Relaxed structures: VTaC2

One point defect at a time was put into VTaC2: C vacancy (next to 4 Ta and 2 V); V-on-Ta antisite; N interstitial. The perfect cell has 32 atoms. Its lattice was held, and the atoms relaxed.

A neutral C vacancy (next to 4 Ta and 2 V) in VTaC2 (P4/mmm), 32-atom cell, relaxed in PBEsol:
{"group": "I4/mmm", "cell": {"a": 8.629, "c": 8.594}, "sites": [["C", "2b", 0, 0, 0.5], ["C", "4c", 0, 0.5, 0], ["C", "8h", 0.2489, 0.2489, 0], ["C", "16n", 0, 0.2468, 0.2491], ["Ta", "8i", 0, 0.2584, 0], ["Ta", "8j", 0, 0.2504, 0.5], ["V", "4d", 0, 0.5, 0.25], ["V", "4e", 0, 0, 0.2656], ["V", "8f", 0.25, 0.25, 0.25]]}

A neutral V-on-Ta antisite in VTaC2 (P4/mmm), 32-atom cell, relaxed in PBEsol:
{"group": "I4/mmm", "cell": {"a": 8.629, "c": 8.594}, "sites": [["C", "4d", 0, 0.5, 0.25], ["C", "4e", 0, 0, 0.2447], ["C", "8f", 0.25, 0.25, 0.25], ["C", "8i", 0, 0.2453, 0], ["C", "8j", 0, 0.2498, 0.5], ["Ta", "2b", 0, 0, 0.5], ["Ta", "4c", 0, 0.5, 0], ["Ta", "8h", 0.2488, 0.2488, 0], ["V", "2a", 0, 0, 0], ["V", "16n", 0, 0.2427, 0.2459]]}

A neutral N interstitial in VTaC2 (P4/mmm), 32-atom cell, relaxed in PBEsol:
{"group": "Fmm2", "cell": {"a": 12.204, "b": 12.204, "c": 8.594}, "sites": [["C", "8c", 0, 0.1106, 0.8792], ["C", "8c", 0, 0.126, 0.3742], ["C", "8d", 0.1243, 0, 0.1196], ["C", "8d", 0.132, 0, 0.6127], ["C", "16e", 0.1242, 0.2485, 0.6233], ["C", "16e", 0.2442, 0.1269, 0.3734], ["N", "4a", 0, 0, 0.8197], ["Ta", "8c", 0, 0.1206, 0.6193], ["Ta", "8c", 0, 0.1297, 0.1289], ["Ta", "16e", 0.2495, 0.1261, 0.6232], ["V", "8d", 0.1156, 0, 0.3638], ["V", "8d", 0.1548, 0, 0.8807], ["V", "16e", 0.1243, 0.2446, 0.3735]]}
